Relaxed structures: TaMoS2Se2

In a sheet of TaMoS2Se2, every Mo atom was replaced by Ti, W or Re. Each began in the structure of TaMoS2Se2, and the atoms and the in-plane lattice relaxed within its symmetry.

A sheet of TaMoS2Se2, relaxed in PBEsol (VASP):
6
Lattice="5.6995 0 0 0 3.2969 0 0 0 16.4469" pbc="T T F"
Se 3.892 0 6.507
S 1.085 1.648 6.714
Ta 0.134 0 8.215
Mo 2.965 1.648 8.202
S 3.894 0 9.692
Se 1.097 1.648 9.937

A sheet of TaTiS2Se2, relaxed in PBEsol (VASP):
6
Lattice="5.793 0 0 0 3.3539 0 0 0 16.4299" pbc="T T F"
Se 3.974 0 6.496
S 1.108 1.677 6.728
Ta 0.103 0 8.194
Ti 3.038 1.677 8.222
S 3.966 0 9.684
Se 1.092 1.677 9.912

A sheet of TaWS2Se2, relaxed in PBEsol (VASP):
6
Lattice="5.704 0 0 0 3.2958 0 0 0 16.468" pbc="T T F"
Se 3.898 0 6.522
S 1.087 1.648 6.718
Ta 0.143 0 8.229
W 2.956 1.648 8.217
S 3.897 0 9.705
Se 1.095 1.648 9.958

A sheet of TaReS2Se2, relaxed in PBEsol (VASP):
6
Lattice="5.5829 0 0 0 3.2342 0 0 0 16.4472" pbc="T T F"
Se 3.8 0 6.51
S 1.087 1.617 6.668
Ta 0.118 0 8.215
Re 2.894 1.617 8.216
S 3.808 0 9.716
Se 1.092 1.617 9.962

A sheet of TaReS2Se2, relaxed in r2SCAN (GPAW):
6
Lattice="5.6599 0 0 0 3.2758 0 0 0 16.4472" pbc="T T F"
Se 3.854 0 6.521
S 1.102 1.638 6.684
Ta 0.114 0 8.216
Re 2.937 1.638 8.215
S 3.861 0 9.702
Se 1.107 1.638 9.948
